Computed properties of NbW4Mo (Amm2)

The starting structure is that of W (Im-3m), with 1/6 of the W replaced by Mo and 1/6 of the W replaced by Nb in one ordered arrangement.

Method
r2SCAN: meta-GGA DFT (our DFT code), gave the structure
HSE06: hybrid DFT (our DFT code), at the r2SCAN geometry
PBEsol: plane-wave DFT (our DFT code), relaxed for itself
PET-MAD-S 1.6: machine-learned potential, relaxed for itself

Computing times, on virtual CPUs of a shared AMD EPYC server
Method | k-points | One run
r2SCAN (our DFT code) | 12×8×12 | 2 min on 1 CPU
r2SCAN (VASP) | 12×8×12 | not given
PBEsol (our DFT code) | 12×8×12 | 74 s on 1 CPU
HSE06 (our DFT code) | 11×8×11 | 94 s on 12 CPUs
HSEsol (our DFT code) | 11×8×11 | 68 s on 12 CPUs
PET-MAD-S 1.6 | n/a | under 1 s on 1 CPU
One run is the wall time to compute the 6-atom cell from scratch, at fixed geometry with those k-points, plus any analysis of its bands, orbitals and charges, which differs between methods.

HSE06 tends to make a metal's bands too wide and its moments too large, so a GGA is often nearer to measurement. The density of states is a broadened average over interpolated bands, and can be 20% or more from the value at the Fermi level itself.

Structure
The crystal is orthorhombic (Amm2). Its primitive cell in fractional coordinates:
a, b, c = 3.183, 4.508, 6.936 Å; α, β, γ = 90°, 103.27°, 90°
Nb 0.8329 0.5 0.6657
Mo 0.1645 0.5 0.329
W 0.0003 0 0.0006
W 0.6663 0 0.3327
W 0.3334 0 0.6668
W 0.5026 0.5 0.0052

Properties
Property | r2SCAN | HSE06 | PBEsol | PET-MAD-S 1.6
Formation energy (eV/atom) | −0.051 | n/a | −0.055 | −0.033
Volume per atom (Å³) | 16.15 | n/a | 15.88 | 16.23
Bulk modulus (GPa) | n/a | n/a | 292 | 205
Density of states at E_F (states/eV per atom) | 0.40 | 0.33 | 0.43 | n/a
Shear modulus (GPa) | n/a | n/a | 136 | 108
Debye temperature from elasticity (K) | n/a | n/a | 384 | 342
Highest phonon at Γ (cm⁻¹) | n/a | n/a | 262 | 226

It has no band gap in r2SCAN. It has none in HSE06 or HSEsol either.

Stability
At 0 K, PBEsol finds no imaginary vibration at the zone centre.